Crystal record: Pt2GeSi (Cm)

This crystal was built from Ni2GeSi (Cm; itself made from NiSi by substitution) by replacing Ni by Pt.

The DFT code relaxed the cell in LDA, with the DFT code's soft PAW datasets, plane waves to 420 eV, Gaussian smearing of 0.1 eV. A copy was also relaxed with the machine-learned potential PET-OMat-S.

Computing times, on virtual CPUs of a shared Intel Xeon (Granite Rapids) server
Method | k-points | One run
LDA | 5×5×6 | 2.2 min on 4 CPUs
r2SCAN | 5×5×6 | 6 min on 1 CPU
PET-OMat-S | n/a | under 1 s on 1 CPU
One run is the wall time to compute the 16-atom cell from scratch, at fixed geometry with those k-points, plus any analysis of its bands, orbitals and charges, which differs between methods.

The density of states is a broadened average over interpolated bands, and can be 20% or more from the value at the Fermi level itself.

Monoclinic, Cm (No. 8), with a = 11.942 Å, b = 7.257 Å, c = 5.636 Å, β = 90.2°
Si 2a (0.3338, 0, 0.180), 4b (0.4180, 0.249, 0.817), 2a (0.6681, 0, 0.681)
Pt 4b (0.2810, 0.254, 0.506), 2a (0.4657, 0, 0.499), 4b (0.2246, 0.245, 0.999), 2a (0.5281, 0, 0.986), 2a (0.9689, 0, 0.512), 2a (0.0252, 0, 0.998)
Ge 2a (0.1690, 0, 0.682), 4b (0.0811, 0.251, 0.317), 2a (0.8317, 0, 0.184)

At 0 K, PET-OMat-S finds a vibration that is very soft or unstable.

Property | Method and value
Formation energy (eV/atom) | LDA gives −0.618, PET-OMat-S gives −0.557
Volume per atom (Å³) | LDA gives 15.26, PET-OMat-S gives 16.09
Density of states within 0.4 eV of E_F (states/eV per atom) | LDA gives 0.25

It has no band gap in LDA.